Relaxed structures: Mg3Sb2

In Mg3Sb2, every Sb atom was replaced by P, As or Bi. Each began in the structure of Mg3Sb2, and the atoms and the lattice relaxed within its symmetry.

Mg3Sb2 (P-3m1), relaxed in WC (GPAW):
{"group": "P-3m1", "cell": {"a": 4.549, "c": 7.174}, "sites": [["Mg", "1a", 0, 0, 0], ["Mg", "2d", "1/3", "2/3", 0.3671], ["Sb", "2d", "1/3", "2/3", 0.7756]]}

Mg3P2 (P-3m1), relaxed in WC (GPAW):
{"group": "P-3m1", "cell": {"a": 4.139, "c": 6.493}, "sites": [["Mg", "1a", 0, 0, 0], ["Mg", "2d", "1/3", "2/3", 0.3552], ["P", "2d", "1/3", "2/3", 0.7677]]}

Mg3P2 (P-3m1), relaxed in PBE (SIESTA):
{"group": "P-3m1", "cell": {"a": 4.19, "c": 6.563}, "sites": [["Mg", "1a", 0, 0, 0], ["Mg", "2d", "1/3", "2/3", 0.3549], ["P", "2d", "1/3", "2/3", 0.7674]]}

Mg3Bi2 (P-3m1), relaxed in WC (GPAW):
{"group": "P-3m1", "cell": {"a": 4.66, "c": 7.339}, "sites": [["Bi", "2d", "1/3", "2/3", 0.7807], ["Mg", "1a", 0, 0, 0], ["Mg", "2d", "1/3", "2/3", 0.3713]]}

Mg3Bi2 (P-3m1), held on the lattice of Mg3Sb2, relaxed in WC (GPAW):
{"group": "P-3m1", "cell": {"a": 4.549, "c": 7.174}, "sites": [["Bi", "2d", "1/3", "2/3", 0.7836], ["Mg", "1a", 0, 0, 0], ["Mg", "2d", "1/3", "2/3", 0.3725]]}

Mg3Bi2 (P-3m1), held on the lattice of Mg3Sb2, relaxed in PBE (SIESTA):
{"group": "P-3m1", "cell": {"a": 4.615, "c": 7.302}, "sites": [["Bi", "2d", "1/3", "2/3", 0.7837], ["Mg", "1a", 0, 0, 0], ["Mg", "2d", "1/3", "2/3", 0.3744]]}
